Relaxed structures from a DFT study of interstitial Mo in ZrO2 (Pca21)

They can include metastable forms and reference structures, such as a clean host or a free molecule. Learned potentials proposed many of the starting structures, and made any amorphous part.

A periodic cell (MoO64Zr32, charge +6), relaxed in r2SCAN:
97
Lattice="10.5722 0 0 5.2861 -10.1442 0 5.2861 0 -10.1948" pbc="T T T"
Zr 13.309 -6.207 -10.069
Zr 15.957 -3.85 -10.123
Zr 7.942 -1.362 -10.132
Zr 13.244 -1.312 -10.111
Zr 18.443 -6.334 -10.022
Zr 10.597 -3.808 -10.022
O 17.694 -9.972 -9.08
O 12.516 -10.003 -9.001
O 16.592 -7.453 -8.863
O 6.407 -2.53 -8.851
O 9.43 -5.099 -8.807
O 14.689 -4.832 -8.812
O 11.626 -2.528 -8.754
O 4.596 -0.003 -8.81
O 12.064 -5.102 -8.691
O 17.344 -5.069 -8.721
O 8.986 -2.5 -8.707
O 14.245 -2.343 -8.611
O 15.285 -9.816 -8.48
O 13.948 -7.247 -8.503
O 11.095 -7.872 -8.4
O 8.489 -7.744 -8.345
Zr 15.656 -6.127 -7.554
Mo 9.57 -8.885 -7.461
Zr 13.347 -8.884 -7.462
Zr 17.115 -8.887 -7.464
Zr 10.606 -6.058 -7.451
Zr 13.179 -3.733 -7.486
Zr 5.325 -1.56 -7.482
Zr 7.891 -3.892 -7.449
Zr 10.369 -1.492 -7.376
O 19.055 -10.015 -6.576
O 11.09 -9.897 -6.522
O 15.282 -7.949 -6.448
O 8.661 -0.378 -6.427
O 8.952 -5.28 -6.322
O 6.334 -5.092 -6.177
O 14.267 -5.121 -6.225
O 12.056 -2.557 -6.21
O 6.778 -2.519 -6.238
O 9.882 -7.617 -6.114
O 11.688 -5.1 -6.077
O 9.401 -2.79 -6.118
O 14.715 -2.518 -6.125
O 11.305 -0.172 -6.064
O 12.519 -7.773 -5.917
O 7.114 -7.791 -5.847
Zr 5.309 -3.815 -4.908
Zr 8.022 -1.414 -4.861
Zr 13.152 -1.289 -4.91
Zr 7.959 -6.307 -4.82
Zr 13.231 -6.256 -4.799
Zr 10.67 -3.778 -4.809
Zr 10.881 -8.785 -4.655
Zr 16.049 -8.769 -4.639
O 12.354 -10.027 -3.904
O 17.642 -9.961 -3.777
O 4.363 -0.047 -3.762
O 14.496 -7.595 -3.661
O 9.478 -5.092 -3.71
O 6.439 -2.506 -3.687
O 11.726 -2.4 -3.707
O 9.608 -0.051 -3.654
O 9.218 -7.619 -3.648
O 14.765 -5.053 -3.638
O 6.82 -5.021 -3.639
O 12.1 -4.983 -3.586
O 9.113 -2.585 -3.557
O 3.741 -2.529 -3.627
O 11.874 -7.515 -3.423
O 6.547 -7.543 -3.329
Zr 8.105 -8.852 -2.351
Zr 13.387 -8.923 -2.386
Zr 10.547 -6.275 -2.396
Zr 7.914 -3.814 -2.367
Zr 13.309 -3.812 -2.368
Zr 5.258 -1.355 -2.421
Zr 5.258 -6.263 -2.312
Zr 10.547 -1.343 -2.337
O 6.548 -0.085 -1.401
O 1.303 -0.111 -1.307
O 9.112 -5.038 -1.179
O 14.507 -10.142 -1.084
O 9.612 -7.573 -1.08
O 3.74 -5.094 -1.112
O 4.192 -2.571 -1.1
O 6.821 -2.603 -1.096
O 12.099 -2.64 -1.15
O 3.924 -0.028 -1.065
O 12.362 -7.811 -0.954
O 14.94 -7.565 -0.955
O 11.725 -5.227 -1.028
O 6.438 -5.119 -1.047
O 9.478 -2.53 -1.027
O 7.074 -7.746 -0.826
Zr 5.597 -8.985 -0.077
Zr 10.765 -9.001 -0.093

A periodic cell (MoO64Zr32, charge +6), relaxed in HSE06:
97
Lattice="10.5722 0 0 5.2861 -10.1442 0 5.2861 0 -10.1948" pbc="T T T"
Zr 10.762 -3.883 -10.192
Zr 13.396 -1.24 -10.158
O 19.477 -9.544 -8.987
O 14.449 -9.935 -8.902
O 17.336 -5.343 -8.885
O 12.011 -5.215 -8.925
O 9.342 -4.901 -8.926
O 14.651 -4.832 -8.935
O 11.763 -0.276 -8.922
O 5.852 -0.114 -8.817
O 16.446 -7.856 -8.56
O 13.922 -7.163 -8.46
O 6.1 -3.01 -8.513
O 8.619 -2.255 -8.509
O 11.365 -7.844 -8.439
O 11.286 -2.882 -8.387
O 14.054 -2.13 -8.346
O 8.787 -7.377 -8.201
Mo 10.017 -8.95 -7.665
Zr 15.662 -6.149 -7.68
Zr 10.478 -6.018 -7.657
Zr 7.801 -3.948 -7.675
Zr 17.774 -8.964 -7.622
Zr 13.046 -3.812 -7.649
Zr 10.248 -1.241 -7.636
Zr 5.352 -1.632 -7.378
Zr 13.319 -8.676 -7.308
O 8.9 -10.003 -6.549
O 11.361 -9.839 -6.51
O 6.493 -5.158 -6.343
O 11.796 -5.192 -6.343
O 9.132 -5.022 -6.349
O 14.449 -4.899 -6.349
O 11.511 -0.099 -6.309
O 8.92 -0.002 -6.263
O 9.958 -7.591 -6.2
O 14.931 -7.531 -6.166
O 6.948 -2.561 -6.151
O 17.597 -7.842 -5.875
O 12.426 -2.813 -5.893
O 9.7 -2.393 -5.917
O 12.452 -7.809 -5.677
O 4.45 -2.256 -5.706
Zr 8.048 -6.281 -5.097
Zr 13.432 -6.199 -5.038
Zr 5.453 -3.923 -5.03
Zr 10.75 -3.89 -5.046
Zr 13.29 -1.248 -5.023
Zr 15.913 -8.881 -4.894
Zr 8.134 -1.355 -4.912
Zr 10.756 -8.743 -4.684
O 9.423 -10.082 -3.869
O 6.795 -0.096 -3.87
O 6.78 -5.266 -3.815
O 12.069 -5.26 -3.788
O 9.377 -4.97 -3.809
O 14.723 -4.937 -3.775
O 12.07 -0.131 -3.78
O 14.734 -10.113 -3.72
O 9.017 -7.522 -3.669
O 14.226 -7.465 -3.502
O 11.401 -2.866 -3.36
O 6.216 -2.798 -3.437
O 6.212 -7.878 -3.291
O 3.429 -2.251 -3.28
O 8.809 -2.339 -3.288
O 11.536 -7.862 -3.084
Zr 7.903 -8.977 -2.598
Zr 5.208 -1.23 -2.596
Zr 13.198 -8.995 -2.471
Zr 5.178 -6.267 -2.499
Zr 10.455 -6.217 -2.499
Zr 7.823 -3.932 -2.505
Zr 13.12 -3.9 -2.512
Zr 10.522 -1.29 -2.469
O 9.248 -10.004 -1.33
O 6.532 -5.236 -1.264
O 3.881 -4.95 -1.25
O 9.191 -4.928 -1.277
O 1.379 -0.23 -1.253
O 6.594 -0.226 -1.311
O 14.553 -10.04 -1.214
O 11.839 -5.302 -1.245
O 7.216 -7.911 -0.852
O 9.778 -7.341 -0.876
O 4.522 -7.332 -0.813
O 12.471 -2.866 -0.814
O 9.825 -2.273 -0.757
O 4.572 -2.238 -0.82
O 12.531 -8.006 -0.684
O 7.21 -2.866 -0.743
Zr 5.564 -8.967 -0.263
Zr 10.7 -9.014 -0.103
Zr 10.765 -3.922 -0.052
Zr 2.931 -1.261 -0.083
Zr 13.367 -6.31 -0.007
Zr 8.117 -6.248 -0.017

A periodic cell (MoO64Zr32, charge +5, net moment 1 μB), relaxed in HSE06:
97
Lattice="10.5722 0 0 5.2861 -10.1442 0 5.2861 0 -10.1948" pbc="T T T"
Zr 13.423 -6.275 -10.152
Zr 10.732 -3.849 -10.174
Zr 13.398 -1.228 -10.163
Zr 18.644 -6.341 -10.145
O 6.852 -0.11 -8.952
O 20.217 -10.06 -8.879
O 14.706 -10 -8.892
O 17.347 -5.28 -8.86
O 12.035 -5.213 -8.876
O 9.382 -4.972 -8.907
O 14.668 -4.865 -8.924
O 12.017 -0.179 -8.905
O 16.389 -7.775 -8.587
O 6.142 -2.9 -8.603
O 8.702 -2.35 -8.585
O 11.324 -2.831 -8.488
O 14.06 -2.235 -8.454
O 11.166 -7.886 -8.43
O 13.849 -7.239 -8.396
O 8.548 -7.546 -8.318
Zr 13.054 -8.95 -7.59
Zr 15.613 -6.149 -7.623
Zr 10.525 -6.022 -7.635
Zr 7.782 -3.906 -7.645
Zr 13.041 -3.798 -7.64
Zr 10.233 -1.306 -7.58
Mo 9.707 -8.86 -7.477
Zr 5.259 -1.56 -7.506
Zr 17.535 -8.917 -7.427
O 19.112 -10.039 -6.491
O 11.102 -9.876 -6.544
O 9.08 -5.061 -6.375
O 8.54 -0.196 -6.415
O 16.354 -10.05 -6.293
O 6.429 -5.122 -6.31
O 11.744 -5.137 -6.303
O 14.347 -4.886 -6.327
O 6.862 -2.557 -6.21
O 9.831 -7.517 -6.112
O 12.271 -2.646 -6.071
O 15.024 -7.356 -5.998
O 9.576 -2.486 -5.981
O 4.362 -2.307 -5.885
O 12.416 -7.855 -5.809
O 17.581 -7.782 -5.722
Zr 13.411 -6.287 -5.069
Zr 8.051 -6.23 -5.033
Zr 5.397 -3.873 -5.031
Zr 10.738 -3.83 -5.015
Zr 8.022 -1.427 -4.908
Zr 13.263 -1.356 -4.898
Zr 10.783 -8.731 -4.658
Zr 15.859 -8.706 -4.71
O 6.801 -0.048 -3.86
O 9.451 -10.106 -3.843
O 6.799 -5.192 -3.765
O 12.086 -5.186 -3.768
O 9.428 -4.986 -3.804
O 14.744 -4.993 -3.76
O 12.097 -0.015 -3.841
O 14.701 -10.141 -3.744
O 9.07 -7.524 -3.621
O 6.367 -2.665 -3.575
O 11.636 -2.643 -3.564
O 14.296 -7.534 -3.506
O 3.635 -2.402 -3.401
O 8.967 -2.447 -3.382
O 6.28 -7.797 -3.153
O 11.639 -7.774 -3.156
Zr 7.939 -8.96 -2.563
Zr 5.237 -1.242 -2.558
Zr 13.221 -9.007 -2.458
Zr 10.48 -6.219 -2.476
Zr 7.862 -3.907 -2.481
Zr 13.166 -3.923 -2.493
Zr 10.532 -1.266 -2.503
Zr 5.193 -6.236 -2.414
O 9.243 -10.018 -1.293
O 9.202 -4.939 -1.264
O 1.35 -0.196 -1.34
O 6.601 -0.215 -1.307
O 14.548 -10.018 -1.186
O 11.852 -5.288 -1.221
O 6.543 -5.218 -1.212
O 3.867 -4.971 -1.219
O 9.81 -7.36 -0.88
O 12.45 -2.812 -0.916
O 4.568 -2.286 -0.896
O 4.557 -7.353 -0.76
O 7.202 -2.82 -0.824
O 9.836 -2.288 -0.836
O 12.545 -7.998 -0.718
O 7.274 -7.942 -0.749
Zr 5.616 -9.004 -0.153
Zr 10.737 -9.023 -0.067
Zr 10.78 -3.915 -0.043
Zr 2.843 -1.189 -0.012

A periodic cell (MoO64Zr32, charge +4, net moment 2 μB), relaxed in HSE06:
97
Lattice="10.5722 0 0 5.2861 -10.1442 0 5.2861 0 -10.1948" pbc="T T T"
Zr 18.742 -6.14 -10.19
Zr 10.753 -3.817 -10.193
Zr 10.723 -8.931 -10.131
Zr 7.985 -1.483 -10.079
Zr 13.525 -1.246 -10.13
Zr 16.709 -8.878 -10.007
Mo 14.017 -8.807 -9.968
O 15.167 -10.037 -9.021
O 12.591 -9.922 -9.036
O 12.024 -5.164 -8.878
O 17.326 -5.144 -8.881
O 9.405 -4.857 -8.886
O 14.673 -4.944 -8.912
O 15.129 -0.087 -8.921
O 17.872 -10.053 -8.849
O 6.272 -2.597 -8.69
O 13.95 -7.409 -8.578
O 8.737 -7.325 -8.544
O 11.424 -2.72 -8.508
O 14.097 -2.354 -8.424
O 8.769 -2.253 -8.383
O 11.343 -7.856 -8.336
O 16.748 -7.796 -8.259
Zr 10.373 -6.256 -7.632
Zr 15.706 -6.212 -7.607
Zr 7.789 -3.879 -7.598
Zr 13.035 -3.852 -7.583
Zr 5.167 -1.364 -7.482
Zr 10.473 -1.277 -7.506
Zr 18.501 -8.72 -7.307
Zr 12.983 -8.732 -7.236
O 14.342 -10.052 -6.386
O 14.384 -4.936 -6.35
O 6.419 -0.065 -6.384
O 11.711 -0.075 -6.363
O 9.086 -10.098 -6.294
O 6.432 -5.223 -6.327
O 11.716 -5.234 -6.334
O 9.071 -4.946 -6.319
O 9.546 -7.492 -6.052
O 14.805 -7.463 -6.101
O 12.316 -2.787 -5.953
O 6.983 -2.738 -6.02
O 9.71 -2.297 -5.875
O 4.396 -2.338 -5.841
O 12.217 -7.812 -5.66
O 17.583 -7.848 -5.688
Zr 15.888 -8.959 -5.108
Zr 13.284 -1.253 -5.054
Zr 8.012 -1.218 -5.093
Zr 10.584 -8.992 -5.008
Zr 8.045 -6.224 -4.986
Zr 13.338 -6.204 -5.031
Zr 5.394 -3.895 -5.025
Zr 10.659 -3.912 -5.047
O 11.893 -0.203 -3.858
O 9.256 -10.002 -3.754
O 14.567 -9.988 -3.832
O 11.951 -5.275 -3.789
O 6.688 -5.214 -3.776
O 9.348 -4.956 -3.78
O 14.605 -4.925 -3.815
O 6.63 -0.207 -3.837
O 13.967 -7.322 -3.379
O 11.294 -2.841 -3.374
O 8.631 -2.238 -3.381
O 5.953 -7.943 -3.288
O 8.657 -7.338 -3.309
O 5.992 -2.835 -3.298
O 3.361 -2.252 -3.331
O 11.236 -7.995 -3.245
Zr 7.639 -9.015 -2.676
Zr 13.054 -9.003 -2.609
Zr 13.014 -3.903 -2.591
Zr 5.098 -6.269 -2.515
Zr 10.42 -6.33 -2.502
Zr 7.756 -3.83 -2.532
Zr 5.083 -1.188 -2.489
Zr 10.379 -1.176 -2.543
O 8.88 -10.072 -1.261
O 9.153 -4.901 -1.274
O 3.86 -4.849 -1.281
O 1.078 -0.097 -1.279
O 14.374 -9.959 -1.238
O 11.758 -5.268 -1.241
O 6.499 -5.211 -1.247
O 6.503 -0.174 -1.238
O 12.661 -7.78 -0.911
O 12.411 -2.903 -0.903
O 9.831 -2.278 -0.857
O 7.317 -7.864 -0.761
O 7.211 -2.847 -0.767
O 4.491 -2.212 -0.752
O 9.902 -7.409 -0.651
O 4.653 -7.217 -0.738
Zr 8.035 -5.991 -0.007
Zr 10.747 -3.891 -0.023

A periodic cell (MoO64Zr32, charge +3, net moment 3 μB), relaxed in HSE06:
97
Lattice="10.5722 0 0 5.2861 -10.1442 0 5.2861 0 -10.1948" pbc="T T T"
Zr 18.714 -6.172 -10.19
Zr 10.741 -3.847 -10.186
Zr 13.481 -1.239 -10.164
Zr 10.696 -8.924 -10.144
Zr 16.553 -8.921 -10.076
Zr 8.069 -1.422 -10.117
Mo 13.899 -8.747 -9.984
O 12.488 -9.943 -9.051
O 15.069 -10.097 -9.032
O 20.244 -10.097 -8.865
O 12.006 -5.181 -8.887
O 17.305 -5.177 -8.895
O 9.379 -4.868 -8.898
O 14.664 -4.893 -8.912
O 12.392 -0.026 -8.857
O 6.169 -2.673 -8.579
O 8.705 -7.299 -8.478
O 13.901 -7.305 -8.508
O 11.368 -2.793 -8.443
O 14.014 -2.28 -8.381
O 8.727 -2.246 -8.379
O 11.308 -7.874 -8.318
O 16.708 -7.842 -8.328
Zr 10.381 -6.247 -7.624
Zr 15.702 -6.228 -7.639
Zr 7.775 -3.89 -7.614
Zr 13.039 -3.862 -7.592
Zr 10.471 -1.232 -7.575
Zr 18.473 -8.84 -7.453
Zr 5.121 -1.308 -7.511
Zr 13.002 -8.755 -7.274
O 14.369 -10.035 -6.392
O 14.417 -4.917 -6.353
O 6.433 -0.093 -6.393
O 11.74 -0.138 -6.354
O 9.093 -10.048 -6.286
O 6.45 -5.252 -6.345
O 11.745 -5.25 -6.338
O 9.087 -4.915 -6.334
O 14.901 -7.425 -6.05
O 9.688 -7.384 -5.939
O 12.418 -2.86 -5.866
O 7.089 -2.812 -5.928
O 9.785 -2.252 -5.851
O 17.672 -7.905 -5.773
O 4.479 -2.278 -5.821
O 12.32 -7.86 -5.64
Zr 15.94 -8.965 -5.125
Zr 10.68 -3.898 -5.059
Zr 8.048 -1.218 -5.094
Zr 13.311 -1.242 -5.052
Zr 10.615 -8.975 -5.019
Zr 8.063 -6.25 -5.038
Zr 13.361 -6.195 -5.039
Zr 5.425 -3.909 -5.05
O 9.284 -9.996 -3.773
O 14.595 -9.973 -3.834
O 11.964 -5.275 -3.791
O 6.7 -5.228 -3.794
O 9.348 -4.939 -3.797
O 14.623 -4.915 -3.813
O 6.658 -0.202 -3.84
O 11.922 -0.207 -3.845
O 5.961 -7.929 -3.348
O 8.654 -7.322 -3.309
O 13.956 -7.292 -3.339
O 11.282 -2.86 -3.32
O 5.999 -2.848 -3.292
O 3.358 -2.242 -3.307
O 8.635 -2.214 -3.338
O 11.243 -7.994 -3.22
Zr 7.659 -8.996 -2.664
Zr 13.067 -8.99 -2.611
Zr 13.023 -3.904 -2.576
Zr 7.755 -3.846 -2.55
Zr 5.109 -6.271 -2.521
Zr 10.407 -6.305 -2.528
Zr 5.095 -1.195 -2.521
Zr 10.392 -1.17 -2.54
O 8.921 -10.072 -1.298
O 6.486 -5.195 -1.264
O 3.849 -4.869 -1.279
O 9.159 -4.886 -1.284
O 6.535 -0.212 -1.26
O 1.094 -0.09 -1.278
O 14.389 -9.953 -1.243
O 11.76 -5.278 -1.248
O 12.64 -7.839 -0.857
O 7.199 -7.779 -0.839
O 12.457 -2.91 -0.836
O 4.542 -2.226 -0.764
O 9.858 -2.236 -0.799
O 9.858 -7.388 -0.669
O 4.618 -7.226 -0.736
O 7.233 -2.874 -0.736
Zr 8.033 -6.004 -0.012
Zr 10.747 -3.888 -0.019

A periodic cell (MoO64Zr32, charge +2), relaxed in HSE06:
97
Lattice="10.5722 0 0 5.2861 -10.1442 0 5.2861 0 -10.1948" pbc="T T T"
Zr 16.161 -8.986 -10.164
Zr 16.034 -3.863 -10.176
Zr 13.413 -1.207 -10.164
Zr 10.607 -8.875 -10.139
Zr 10.727 -3.858 -10.148
Zr 8.135 -1.353 -10.096
Mo 13.376 -8.811 -10.034
O 14.723 -10.001 -8.869
O 20.002 -9.995 -8.854
O 12.024 -5.193 -8.89
O 17.3 -5.214 -8.892
O 9.379 -4.925 -8.903
O 14.663 -4.907 -8.907
O 6.889 -0.05 -8.871
O 12.087 -0.147 -8.886
O 13.969 -7.398 -8.579
O 11.417 -7.847 -8.497
O 8.735 -7.352 -8.487
O 16.654 -7.89 -8.438
O 6.1 -2.78 -8.445
O 11.341 -2.833 -8.377
O 8.736 -2.29 -8.379
O 13.989 -2.228 -8.374
Zr 15.706 -6.276 -7.658
Zr 18.382 -8.94 -7.599
Zr 10.426 -6.264 -7.638
Zr 7.776 -3.914 -7.607
Zr 13.069 -3.857 -7.595
Zr 5.142 -1.202 -7.587
Zr 10.448 -1.215 -7.58
Zr 13.094 -8.944 -7.372
O 6.462 -5.261 -6.362
O 11.774 -5.241 -6.35
O 9.128 -4.921 -6.357
O 14.431 -4.93 -6.355
O 14.413 -10.063 -6.285
O 9.114 -9.996 -6.309
O 11.771 -0.175 -6.333
O 6.467 -0.138 -6.314
O 14.998 -7.414 -6.025
O 17.733 -7.912 -5.885
O 9.801 -7.329 -5.931
O 12.397 -7.875 -5.784
O 7.204 -2.873 -5.844
O 12.5 -2.869 -5.823
O 4.563 -2.232 -5.849
O 9.851 -2.247 -5.821
Zr 16 -8.965 -5.107
Zr 8.082 -6.256 -5.107
Zr 13.384 -6.231 -5.064
Zr 5.449 -3.899 -5.077
Zr 10.736 -3.898 -5.065
Zr 13.381 -1.216 -5.056
Zr 10.681 -8.94 -5.037
Zr 8.089 -1.243 -5.01
O 9.362 -9.985 -3.756
O 14.684 -9.978 -3.772
O 12.016 -5.255 -3.792
O 6.75 -5.221 -3.808
O 9.381 -4.91 -3.803
O 14.684 -4.924 -3.804
O 6.737 -0.153 -3.792
O 12.011 -0.175 -3.781
O 6.034 -7.886 -3.438
O 8.707 -7.304 -3.41
O 13.98 -7.307 -3.355
O 11.294 -7.93 -3.274
O 6.061 -2.81 -3.326
O 11.313 -2.842 -3.289
O 3.407 -2.237 -3.294
O 8.708 -2.19 -3.245
Zr 7.74 -8.899 -2.644
Zr 13.058 -3.893 -2.551
Zr 13.076 -8.95 -2.547
Zr 5.148 -6.279 -2.515
Zr 10.398 -6.275 -2.538
Zr 7.765 -3.854 -2.548
Zr 5.152 -1.194 -2.526
Zr 10.45 -1.17 -2.501
O 6.455 -5.124 -1.274
O 3.82 -4.89 -1.256
O 9.153 -4.862 -1.275
O 6.536 -0.203 -1.252
O 6.617 -10.106 -1.156
O 9.153 -9.968 -1.169
O 14.432 -9.959 -1.234
O 11.735 -5.262 -1.238
O 6.959 -7.609 -1.022
O 12.429 -7.885 -0.805
O 9.594 -7.429 -0.8
O 4.438 -7.282 -0.822
O 12.475 -2.872 -0.793
O 4.582 -2.226 -0.757
O 7.246 -2.855 -0.721
O 9.909 -2.162 -0.719
Zr 13.357 -6.231 0
Zr 8.046 -6.061 -0.027

A periodic cell (MoO64Zr32, charge +1, net moment 1 μB), relaxed in HSE06:
97
Lattice="10.5722 0 0 5.2861 -10.1442 0 5.2861 0 -10.1948" pbc="T T T"
Zr 10.716 -8.92 -10.162
Zr 18.668 -6.229 -10.19
Zr 10.729 -3.865 -10.17
Zr 13.429 -1.204 -10.18
Zr 16.262 -8.971 -10.133
Zr 8.123 -1.33 -10.149
Mo 13.679 -8.708 -9.965
O 12.271 -10.127 -8.97
O 14.873 -10.064 -8.915
O 20.073 -10.01 -8.878
O 11.997 -5.207 -8.891
O 17.292 -5.209 -8.901
O 9.369 -4.893 -8.905
O 14.66 -4.866 -8.907
O 12.186 -0.135 -8.875
O 6.09 -2.767 -8.466
O 11.282 -7.894 -8.372
O 16.639 -7.891 -8.38
O 8.664 -7.281 -8.418
O 13.893 -7.273 -8.424
O 11.336 -2.838 -8.402
O 8.713 -2.265 -8.393
O 13.973 -2.226 -8.367
Zr 18.406 -8.924 -7.582
Zr 10.402 -6.251 -7.629
Zr 15.696 -6.248 -7.647
Zr 7.773 -3.898 -7.624
Zr 13.053 -3.869 -7.61
Zr 5.116 -1.234 -7.578
Zr 10.463 -1.223 -7.588
Zr 13.024 -8.914 -7.404
O 6.466 -5.253 -6.356
O 14.422 -4.904 -6.354
O 11.769 -0.167 -6.352
O 6.445 -0.146 -6.351
O 9.112 -9.997 -6.323
O 14.406 -10.027 -6.329
O 11.768 -5.24 -6.347
O 9.112 -4.905 -6.348
O 9.8 -7.306 -5.874
O 15.055 -7.342 -5.941
O 7.178 -2.856 -5.863
O 7.181 -7.932 -5.834
O 12.474 -2.865 -5.843
O 4.543 -2.239 -5.846
O 9.835 -2.239 -5.828
O 12.41 -7.889 -5.717
Zr 15.991 -8.961 -5.118
Zr 8.079 -6.261 -5.081
Zr 13.385 -6.232 -5.062
Zr 5.445 -3.903 -5.072
Zr 10.72 -3.899 -5.067
Zr 8.079 -1.22 -5.054
Zr 13.361 -1.214 -5.074
Zr 10.677 -8.944 -5.039
O 9.345 -9.995 -3.797
O 14.649 -9.973 -3.804
O 12.005 -5.26 -3.799
O 6.734 -5.232 -3.803
O 9.369 -4.921 -3.807
O 14.668 -4.92 -3.807
O 6.711 -0.174 -3.817
O 11.985 -0.193 -3.831
O 5.989 -7.918 -3.392
O 8.677 -7.312 -3.347
O 13.956 -7.286 -3.307
O 11.293 -2.862 -3.297
O 6.025 -2.837 -3.314
O 3.379 -2.241 -3.312
O 8.657 -2.203 -3.288
O 11.27 -7.961 -3.241
Zr 7.708 -8.953 -2.632
Zr 13.072 -8.966 -2.562
Zr 13.047 -3.9 -2.558
Zr 5.136 -6.281 -2.513
Zr 10.395 -6.283 -2.53
Zr 7.76 -3.858 -2.542
Zr 5.128 -1.191 -2.541
Zr 10.424 -1.171 -2.53
O 9.057 -10.024 -1.273
O 11.751 -5.266 -1.25
O 6.461 -5.155 -1.273
O 3.828 -4.892 -1.267
O 9.157 -4.864 -1.285
O 6.536 -0.219 -1.27
O 1.167 -0.096 -1.278
O 14.417 -9.951 -1.246
O 7.062 -7.687 -0.998
O 12.54 -7.885 -0.804
O 12.475 -2.886 -0.799
O 4.581 -2.235 -0.777
O 9.758 -7.351 -0.719
O 4.544 -7.253 -0.741
O 7.24 -2.865 -0.724
O 9.879 -2.195 -0.748
Zr 8.052 -6.074 -0.009
Zr 10.743 -3.875 -0.006

A periodic cell (MoO64Zr32), relaxed in HSE06:
97
Lattice="10.5722 0 0 5.2861 -10.1442 0 5.2861 0 -10.1948" pbc="T T T"
Zr 10.746 -8.944 -10.164
Zr 18.654 -6.249 -10.19
Zr 13.305 -6.132 -10.177
Zr 10.711 -3.88 -10.17
Zr 8.104 -1.329 -10.175
Zr 13.422 -1.208 -10.19
Zr 16.256 -8.979 -10.126
Mo 13.732 -8.716 -9.991
O 12.274 -10.134 -8.993
O 14.886 -10.104 -8.939
O 20.08 -10.026 -8.893
O 11.962 -5.229 -8.877
O 17.273 -5.225 -8.901
O 9.343 -4.896 -8.902
O 14.642 -4.862 -8.899
O 12.191 -0.152 -8.871
O 6.065 -2.787 -8.468
O 16.633 -7.906 -8.366
O 8.642 -7.279 -8.402
O 13.915 -7.266 -8.399
O 11.319 -2.854 -8.4
O 8.687 -2.272 -8.392
O 13.953 -2.233 -8.363
O 11.243 -7.913 -8.339
Zr 18.396 -8.934 -7.586
Zr 10.38 -6.251 -7.624
Zr 15.683 -6.255 -7.646
Zr 7.755 -3.904 -7.629
Zr 13.038 -3.884 -7.614
Zr 5.099 -1.255 -7.578
Zr 10.448 -1.232 -7.595
Zr 12.99 -8.907 -7.452
O 14.391 -10.024 -6.357
O 6.431 -0.159 -6.363
O 11.76 -0.179 -6.354
O 9.101 -10.008 -6.335
O 6.457 -5.26 -6.348
O 11.754 -5.251 -6.343
O 9.098 -4.912 -6.345
O 14.407 -4.911 -6.349
O 9.796 -7.307 -5.86
O 15.067 -7.334 -5.915
O 7.162 -2.859 -5.87
O 7.177 -7.946 -5.837
O 12.462 -2.874 -5.844
O 4.53 -2.252 -5.845
O 9.824 -2.243 -5.825
O 12.411 -7.906 -5.708
Zr 15.987 -8.972 -5.119
Zr 8.069 -6.281 -5.07
Zr 13.38 -6.252 -5.059
Zr 5.433 -3.916 -5.064
Zr 10.71 -3.91 -5.065
Zr 8.067 -1.218 -5.077
Zr 13.346 -1.215 -5.07
Zr 10.669 -8.957 -5.044
O 9.349 -10.023 -3.821
O 14.629 -9.985 -3.823
O 12 -5.273 -3.802
O 6.73 -5.249 -3.794
O 9.36 -4.935 -3.806
O 14.667 -4.941 -3.801
O 6.701 -0.193 -3.828
O 11.968 -0.216 -3.825
O 5.961 -7.937 -3.396
O 8.666 -7.334 -3.342
O 13.941 -7.297 -3.291
O 6.01 -2.86 -3.311
O 11.275 -2.886 -3.297
O 3.363 -2.267 -3.323
O 8.633 -2.218 -3.3
O 11.26 -7.984 -3.24
Zr 7.699 -8.975 -2.561
Zr 13.059 -8.984 -2.567
Zr 13.037 -3.922 -2.555
Zr 10.402 -1.188 -2.551
Zr 5.137 -6.307 -2.501
Zr 10.372 -6.307 -2.524
Zr 7.752 -3.873 -2.527
Zr 5.113 -1.203 -2.548
O 9.057 -10.088 -1.315
O 14.413 -9.962 -1.259
O 11.739 -5.285 -1.254
O 6.432 -5.151 -1.272
O 3.807 -4.916 -1.264
O 9.139 -4.894 -1.283
O 1.128 -0.16 -1.284
O 6.535 -0.238 -1.277
O 7.046 -7.674 -1.035
O 12.551 -7.901 -0.808
O 12.456 -2.909 -0.8
O 4.562 -2.266 -0.788
O 9.853 -2.224 -0.762
O 9.786 -7.353 -0.731
O 4.55 -7.265 -0.713
O 7.226 -2.873 -0.717
Zr 10.718 -3.901 -0.017
